Relaxed structures: Sn3Ge

Biaxial strain was applied to Sn3Ge in the (001) plane. Positive strain is tensile. The atoms and the rest of the lattice relaxed, so that the only stress is the imposed one.

Sn3Ge (C2/c), -1.2% biaxial strain in the (001) plane, relaxed in PBEsol (VASP):
{"group": "C2/c", "cell": {"a": 6.162, "b": 15.819, "c": 4.287, "beta": 110.43}, "sites": [["Ge", "4e", 0, 0.0511, 0.75], ["Sn", "4e", 0, 0.4355, 0.25], ["Sn", "8f", 0.232, 0.1815, 0.2197]]}

Sn3Ge (C2/c), -2.4% biaxial strain in the (001) plane, relaxed in PBEsol (VASP):
{"group": "C2/c", "cell": {"a": 6.087, "b": 15.627, "c": 4.335, "beta": 110.05}, "sites": [["Ge", "4e", 0, 0.0511, 0.75], ["Sn", "4e", 0, 0.4355, 0.25], ["Sn", "8f", 0.2334, 0.1815, 0.2205]]}

Sn3Ge (C2/c), -3.6% biaxial strain in the (001) plane, relaxed in PBEsol (VASP):
{"group": "C2/c", "cell": {"a": 6.012, "b": 15.435, "c": 4.386, "beta": 109.75}, "sites": [["Ge", "4e", 0, 0.0509, 0.25], ["Sn", "4e", 0, 0.4355, 0.75], ["Sn", "8f", 0.2347, 0.1816, 0.7209]]}

Sn3Ge (C2/c), -3.6% biaxial strain in the (001) plane, other dimensions held, relaxed in PBEsol (VASP):
{"group": "C2/c", "cell": {"a": 6.012, "b": 15.435, "c": 4.227, "beta": 110.04}, "sites": [["Ge", "4e", 0, 0.0515, 0.25], ["Sn", "4e", 0, 0.4355, 0.75], ["Sn", "8f", 0.2336, 0.1818, 0.7222]]}
